Relaxed structures: HfRh4Zn2Si

In HfRh4Zn2Si, one Si atom in 4 was replaced by Ga or Ge. All runs used one cell of 32 atoms, in which the atoms and the lattice relaxed.

HfRh4Zn2Si (P4/mmm), relaxed in r2SCAN+D3(BJ):
{"group": "P4/mmm", "cell": {"a": 4.157, "c": 6.349}, "sites": [["Hf", "1a", 0, 0, 0], ["Rh", "4i", 0, 0.5, 0.2714], ["Si", "1d", 0.5, 0.5, 0.5], ["Zn", "1b", 0, 0, 0.5], ["Zn", "1c", 0.5, 0.5, 0]]}

HfRh4Zn2Si (P4/mmm), relaxed in HSE12:
{"group": "P4/mmm", "cell": {"a": 4.178, "c": 6.339}, "sites": [["Hf", "1a", 0, 0, 0], ["Rh", "4i", 0, 0.5, 0.2713], ["Si", "1d", 0.5, 0.5, 0.5], ["Zn", "1b", 0, 0, 0.5], ["Zn", "1c", 0.5, 0.5, 0]]}

Ga substituting for Si in HfRh4Zn2Si (P4/mmm), 1 in 4, relaxed in r2SCAN:
{"group": "I4/mmm", "cell": {"a": 8.442, "c": 12.556}, "sites": [["Ga", "2b", 0, 0, 0.5], ["Hf", "8f", 0.25, 0.25, 0.25], ["Rh", "16n", 0, 0.2483, 0.1148], ["Rh", "16n", 0, 0.2563, 0.3835], ["Si", "2a", 0, 0, 0], ["Si", "4c", 0, 0.5, 0], ["Zn", "4d", 0, 0.5, 0.25], ["Zn", "4e", 0, 0, 0.2528], ["Zn", "8h", 0.2484, 0.2484, 0.5]]}

Ga substituting for Si in HfRh4Zn2Si (P4/mmm), 1 in 4, relaxed in PBEsol:
{"group": "I4/mmm", "cell": {"a": 8.402, "c": 12.523}, "sites": [["Ga", "2b", 0, 0, 0.5], ["Hf", "8f", 0.25, 0.25, 0.25], ["Rh", "16n", 0, 0.2484, 0.1148], ["Rh", "16n", 0, 0.2561, 0.3835], ["Si", "2a", 0, 0, 0], ["Si", "4c", 0, 0.5, 0], ["Zn", "4d", 0, 0.5, 0.25], ["Zn", "4e", 0, 0, 0.2526], ["Zn", "8h", 0.2484, 0.2484, 0.5]]}

Ga substituting for Si in HfRh4Zn2Si (P4/mmm), 1 in 4, relaxed in r2SCAN+D3(BJ):
{"group": "I4/mmm", "cell": {"a": 8.402, "c": 12.492}, "sites": [["Ga", "2b", 0, 0, 0.5], ["Hf", "8f", 0.25, 0.25, 0.25], ["Rh", "16n", 0, 0.2484, 0.1149], ["Rh", "16n", 0, 0.2561, 0.3834], ["Si", "2a", 0, 0, 0], ["Si", "4c", 0, 0.5, 0], ["Zn", "4d", 0, 0.5, 0.25], ["Zn", "4e", 0, 0, 0.2527], ["Zn", "8h", 0.2484, 0.2484, 0.5]]}

Ga substituting for Si in HfRh4Zn2Si (P4/mmm), 1 in 4, relaxed in HSE06:
{"group": "I4/mmm", "cell": {"a": 8.454, "c": 12.511}, "sites": [["Ga", "2b", 0, 0, 0.5], ["Hf", "8f", 0.25, 0.25, 0.25], ["Rh", "16n", 0, 0.2482, 0.1149], ["Rh", "16n", 0, 0.257, 0.3834], ["Si", "2a", 0, 0, 0], ["Si", "4c", 0, 0.5, 0], ["Zn", "4d", 0, 0.5, 0.25], ["Zn", "4e", 0, 0, 0.253], ["Zn", "8h", 0.2483, 0.2483, 0.5]]}

Ga substituting for Si in HfRh4Zn2Si (P4/mmm), 1 in 4, relaxed in HSE12:
{"group": "I4/mmm", "cell": {"a": 8.445, "c": 12.479}, "sites": [["Ga", "2b", 0, 0, 0.5], ["Hf", "8f", 0.25, 0.25, 0.25], ["Rh", "16n", 0, 0.2482, 0.115], ["Rh", "16n", 0, 0.257, 0.3833], ["Si", "2a", 0, 0, 0], ["Si", "4c", 0, 0.5, 0], ["Zn", "4d", 0, 0.5, 0.25], ["Zn", "4e", 0, 0, 0.253], ["Zn", "8h", 0.2483, 0.2483, 0.5]]}

Ge substituting for Si in HfRh4Zn2Si (P4/mmm), 1 in 4, relaxed in r2SCAN:
{"group": "I4/mmm", "cell": {"a": 8.374, "c": 12.774}, "sites": [["Ge", "2b", 0, 0, 0.5], ["Hf", "8f", 0.25, 0.25, 0.25], ["Rh", "16n", 0, 0.2495, 0.1143], ["Rh", "16n", 0, 0.253, 0.3847], ["Si", "2a", 0, 0, 0], ["Si", "4c", 0, 0.5, 0], ["Zn", "4d", 0, 0.5, 0.25], ["Zn", "4e", 0, 0, 0.2497], ["Zn", "8h", 0.2497, 0.2497, 0]]}

Ge substituting for Si in HfRh4Zn2Si (P4/mmm), 1 in 4, relaxed in PBEsol:
{"group": "I4/mmm", "cell": {"a": 8.333, "c": 12.74}, "sites": [["Ge", "2b", 0, 0, 0.5], ["Hf", "8f", 0.25, 0.25, 0.25], ["Rh", "16n", 0, 0.2495, 0.1144], ["Rh", "16n", 0, 0.2529, 0.3847], ["Si", "2a", 0, 0, 0], ["Si", "4c", 0, 0.5, 0], ["Zn", "4d", 0, 0.5, 0.25], ["Zn", "4e", 0, 0, 0.2498], ["Zn", "8h", 0.2498, 0.2498, 0]]}

Ge substituting for Si in HfRh4Zn2Si (P4/mmm), 1 in 4, relaxed in r2SCAN+D3(BJ):
{"group": "I4/mmm", "cell": {"a": 8.334, "c": 12.707}, "sites": [["Ge", "2b", 0, 0, 0.5], ["Hf", "8f", 0.25, 0.25, 0.25], ["Rh", "16n", 0, 0.2495, 0.1144], ["Rh", "16n", 0, 0.2529, 0.3846], ["Si", "2a", 0, 0, 0], ["Si", "4c", 0, 0.5, 0], ["Zn", "4d", 0, 0.5, 0.25], ["Zn", "4e", 0, 0, 0.2497], ["Zn", "8h", 0.2497, 0.2497, 0]]}

Ge substituting for Si in HfRh4Zn2Si (P4/mmm), 1 in 4, relaxed in HSE06:
{"group": "I4/mmm", "cell": {"a": 8.382, "c": 12.727}, "sites": [["Ge", "2b", 0, 0, 0.5], ["Hf", "8f", 0.25, 0.25, 0.25], ["Rh", "16n", 0, 0.2494, 0.1144], ["Rh", "16n", 0, 0.253, 0.3847], ["Si", "2a", 0, 0, 0], ["Si", "4c", 0, 0.5, 0], ["Zn", "4d", 0, 0.5, 0.25], ["Zn", "4e", 0, 0, 0.2498], ["Zn", "8h", 0.2498, 0.2498, 0]]}

Ge substituting for Si in HfRh4Zn2Si (P4/mmm), 1 in 4, relaxed in HSE12:
{"group": "I4/mmm", "cell": {"a": 8.374, "c": 12.692}, "sites": [["Ge", "2b", 0, 0, 0.5], ["Hf", "8f", 0.25, 0.25, 0.25], ["Rh", "16n", 0, 0.2494, 0.1145], ["Rh", "16n", 0, 0.253, 0.3846], ["Si", "2a", 0, 0, 0], ["Si", "4c", 0, 0.5, 0], ["Zn", "4d", 0, 0.5, 0.25], ["Zn", "4e", 0, 0, 0.2498], ["Zn", "8h", 0.2498, 0.2498, 0]]}
